Relaxed structures: In3Ga3N5As

In In3Ga3N5As, every In atom was replaced by Al or Sb. Each began in the structure of In3Ga3N5As, and the atoms and the lattice relaxed within its symmetry.

In3Ga3N5As (P3m1), relaxed in PBEsol (Quantum ESPRESSO):
{"group": "P3m1", "cell": {"a": 3.475, "c": 17.355}, "sites": [["As", "1b", "1/3", "2/3", 0.7859], ["Ga", "1b", "1/3", "2/3", 0.3334], ["Ga", "1b", "1/3", "2/3", 0.6431], ["Ga", "1c", "2/3", "1/3", 0.8549], ["In", "1b", "1/3", "2/3", 0.0095], ["In", "1c", "2/3", "1/3", 0.177], ["In", "1c", "2/3", "1/3", 0.4866], ["N", "1b", "1/3", "2/3", 0.133], ["N", "1b", "1/3", "2/3", 0.4452], ["N", "1c", "2/3", "1/3", 0.3026], ["N", "1c", "2/3", "1/3", 0.6137], ["N", "1c", "2/3", "1/3", 0.9651]]}

Al3Ga3N5As (P3m1), unstable to distortion according to a learned potential, relaxed in r2SCAN (VASP):
{"group": "P3m1", "cell": {"a": 3.101, "c": 18.815}, "sites": [["Al", "1b", "1/3", "2/3", 0.0567], ["Al", "1c", "2/3", "1/3", 0.1893], ["Al", "1c", "2/3", "1/3", 0.4622], ["As", "1b", "1/3", "2/3", 0.733], ["Ga", "1b", "1/3", "2/3", 0.3264], ["Ga", "1b", "1/3", "2/3", 0.6003], ["Ga", "1c", "2/3", "1/3", 0.9185], ["N", "1b", "1/3", "2/3", 0.1569], ["N", "1b", "1/3", "2/3", 0.4303], ["N", "1c", "2/3", "1/3", 0.0249], ["N", "1c", "2/3", "1/3", 0.2893], ["N", "1c", "2/3", "1/3", 0.5622]]}

Al3Ga3N5As (P3m1), unstable to distortion according to a learned potential, relaxed in PBEsol (Quantum ESPRESSO):
{"group": "P3m1", "cell": {"a": 3.1, "c": 18.526}, "sites": [["Al", "1b", "1/3", "2/3", 0.0522], ["Al", "1c", "2/3", "1/3", 0.1872], ["Al", "1c", "2/3", "1/3", 0.4646], ["As", "1b", "1/3", "2/3", 0.7403], ["Ga", "1b", "1/3", "2/3", 0.3267], ["Ga", "1b", "1/3", "2/3", 0.6051], ["Ga", "1c", "2/3", "1/3", 0.9117], ["N", "1b", "1/3", "2/3", 0.1543], ["N", "1b", "1/3", "2/3", 0.432], ["N", "1c", "2/3", "1/3", 0.0199], ["N", "1c", "2/3", "1/3", 0.2892], ["N", "1c", "2/3", "1/3", 0.5666]]}

Sb3Ga3N5As (P3m1), unstable to distortion according to a learned potential, relaxed in PBEsol (Quantum ESPRESSO):
{"group": "P3m1", "cell": {"a": 3.248, "c": 22.769}, "sites": [["As", "1b", "1/3", "2/3", 0.7891], ["Ga", "1b", "1/3", "2/3", 0.3351], ["Ga", "1b", "1/3", "2/3", 0.6524], ["Ga", "1c", "2/3", "1/3", 0.8581], ["N", "1b", "1/3", "2/3", 0.1254], ["N", "1b", "1/3", "2/3", 0.4308], ["N", "1c", "2/3", "1/3", 0.3241], ["N", "1c", "2/3", "1/3", 0.6484], ["N", "1c", "2/3", "1/3", 0.9412], ["Sb", "1b", "1/3", "2/3", 0.9961], ["Sb", "1c", "2/3", "1/3", 0.1719], ["Sb", "1c", "2/3", "1/3", 0.4775]]}

Sb3Ga3N5As (P3m1), held on the lattice of In3Ga3N5As, relaxed in r2SCAN (VASP):
{"group": "P3m1", "cell": {"a": 3.484, "c": 17.385}, "sites": [["As", "1b", "1/3", "2/3", 0.7694], ["Ga", "1b", "1/3", "2/3", 0.3214], ["Ga", "1b", "1/3", "2/3", 0.6289], ["Ga", "1c", "2/3", "1/3", 0.8338], ["N", "1b", "1/3", "2/3", 0.1149], ["N", "1b", "1/3", "2/3", 0.4995], ["N", "1c", "2/3", "1/3", 0.3671], ["N", "1c", "2/3", "1/3", 0.6065], ["N", "1c", "2/3", "1/3", 0.9455], ["Sb", "1b", "1/3", "2/3", 0.9954], ["Sb", "1c", "2/3", "1/3", 0.1837], ["Sb", "1c", "2/3", "1/3", 0.4839]]}

Sb3Ga3N5As (P3m1), held on the lattice of In3Ga3N5As, relaxed in PBEsol (Quantum ESPRESSO):
{"group": "P3m1", "cell": {"a": 3.472, "c": 17.386}, "sites": [["As", "1b", "1/3", "2/3", 0.7685], ["Ga", "1b", "1/3", "2/3", 0.3213], ["Ga", "1b", "1/3", "2/3", 0.6283], ["Ga", "1c", "2/3", "1/3", 0.8341], ["N", "1b", "1/3", "2/3", 0.1171], ["N", "1b", "1/3", "2/3", 0.4991], ["N", "1c", "2/3", "1/3", 0.3651], ["N", "1c", "2/3", "1/3", 0.6066], ["N", "1c", "2/3", "1/3", 0.9452], ["Sb", "1b", "1/3", "2/3", 0.9966], ["Sb", "1c", "2/3", "1/3", 0.1849], ["Sb", "1c", "2/3", "1/3", 0.4831]]}
